Relaxed structures: Ag2Cu2In

Films of Ag2Cu2In with (10-11) faces were cut to different thicknesses. Each has the bulk's composition, and bare surfaces. Indices refer to the conventional cell of the ordered crystal (R-3m). The in-plane lattice was held at the bulk's, and all atoms relaxed.

Ag2Cu2In (R-3m), relaxed in PBEsol:
{"group": "R-3m", "cell": {"a": 2.9, "c": 32.939}, "sites": [["Ag", "6c", 0, 0, 0.4098], ["Cu", "6c", 0, 0, 0.194], ["In", "3a", 0, 0, 0]]}

The (10-11) surface of Ag2Cu2In (R-3m), 5.0 Å film, relaxed in r2SCAN:
10
Lattice="11.232 0.003 0 -0.3822 2.902 0 0 0 17.5566" pbc="T T F"
In -0.103 1.463 6.94
Ag 2.482 0.327 7.335
Cu 5.12 0.674 7.301
Ag 8.704 2.622 7.846
Cu 6.273 2.302 8.656
Cu 3.811 1.978 8.901
Ag 1.38 1.658 9.711
Ag 7.984 1.052 10.221
Cu 5.346 0.704 10.256
In 10.188 2.818 10.617

The (10-11) surface of Ag2Cu2In (R-3m), 5.0 Å film, relaxed in PBEsol:
10
Lattice="11.1065 0.0003 0 -0.3786 2.875 0 0 0 17.5566" pbc="T T F"
In -0.101 1.449 7.01
Ag 2.461 0.324 7.333
Cu 5.069 0.668 7.276
Ag 8.594 2.594 7.853
Cu 6.198 2.279 8.662
Cu 3.772 1.959 8.895
Ag 1.376 1.644 9.703
Ag 7.889 1.039 10.223
Cu 5.28 0.695 10.28
In 10.071 2.789 10.547

The (10-11) surface of Ag2Cu2In (R-3m), 7.5 Å film, relaxed in r2SCAN:
15
Lattice="11.232 0.003 0 -0.3822 2.902 0 0 0 20.0608" pbc="T T F"
Ag 8.35 2.576 6.805
In -0.188 1.451 6.969
Cu 4.66 0.614 7.714
Ag 2.172 0.286 8.311
Cu 6.213 2.294 8.412
Ag 8.413 1.108 9.215
Cu 3.998 2.003 9.605
In 10.467 2.855 10.03
Cu 6.086 0.801 10.456
Ag 1.671 1.696 10.845
Cu 3.871 0.51 11.648
Ag 7.911 2.518 11.75
Cu 5.424 2.19 12.347
In 10.272 1.353 13.092
Ag 1.734 0.228 13.256

The (10-11) surface of Ag2Cu2In (R-3m), 7.5 Å film, relaxed in PBEsol:
15
Lattice="11.1065 0.0003 0 -0.3786 2.875 0 0 0 20.0608" pbc="T T F"
Ag 8.272 2.552 6.831
In -0.182 1.438 6.997
Cu 4.585 0.604 7.697
Ag 2.128 0.28 8.341
Cu 6.141 2.271 8.408
Ag 8.324 1.096 9.216
Cu 3.946 1.982 9.6
In 10.349 2.825 10.03
Cu 6.025 0.793 10.46
Ag 1.646 1.679 10.845
Cu 3.829 0.504 11.653
Ag 7.842 2.495 11.72
Cu 5.385 2.172 12.364
In 10.152 1.337 13.064
Ag 1.699 0.224 13.23

The (10-11) surface of Ag2Cu2In (R-3m), 10.0 Å film, relaxed in r2SCAN:
20
Lattice="11.232 0.003 0 -0.3822 2.902 0 0 0 22.5651" pbc="T T F"
Ag 8.382 2.58 6.752
In -0.107 1.462 6.885
Cu 4.716 0.621 7.943
Ag 2.24 0.295 8.432
Cu 6.284 2.304 8.583
Ag 8.52 1.122 9.124
Cu 4.053 2.01 9.835
In 10.611 2.874 9.889
Cu 6.096 0.803 10.619
Ag 1.764 1.708 11.02
Ag 7.938 2.522 11.545
Cu 3.987 0.525 11.946
In 10.322 1.359 12.676
Cu 5.649 2.22 12.73
Ag 1.564 0.206 13.441
Cu 3.418 1.926 13.982
Ag 7.844 1.033 14.134
Cu 5.368 0.707 14.622
In 9.809 2.768 15.68
Ag 1.319 1.65 15.813

The (10-11) surface of Ag2Cu2In (R-3m), 10.0 Å film, relaxed in PBEsol:
20
Lattice="11.1065 0.0003 0 -0.3786 2.875 0 0 0 22.5651" pbc="T T F"
Ag 8.301 2.556 6.81
In -0.112 1.448 6.928
Cu 4.637 0.611 7.902
Ag 2.193 0.289 8.449
Cu 6.197 2.279 8.576
Ag 8.407 1.107 9.164
Cu 3.997 1.989 9.812
In 10.479 2.842 9.893
Cu 6.033 0.794 10.631
Ag 1.73 1.69 11.002
Ag 7.861 2.498 11.563
Cu 3.938 0.519 11.934
In 10.219 1.346 12.672
Cu 5.595 2.199 12.753
Ag 1.563 0.206 13.401
Cu 3.395 1.909 13.989
Ag 7.778 1.024 14.116
Cu 5.333 0.702 14.663
In 9.704 2.74 15.637
Ag 1.291 1.632 15.755
